Relaxed structures: CsAu3PCl

In CsAu3PCl, every P atom was replaced by As or Sb. Each began in the structure of CsAu3PCl, and the atoms and the lattice relaxed within its symmetry.

CsAu3AsCl (P3m1), held on the lattice of CsAu3PCl, relaxed in PBE:
{"group": "P3m1", "cell": {"a": 6.058, "c": 6.201}, "sites": [["As", "1b", "1/3", "2/3", 0.7342], ["Au", "3d", 0.5082, 0.0165, 0.9872], ["Cl", "1c", "2/3", "1/3", 0.323], ["Cs", "1a", 0, 0, 0.4813]]}
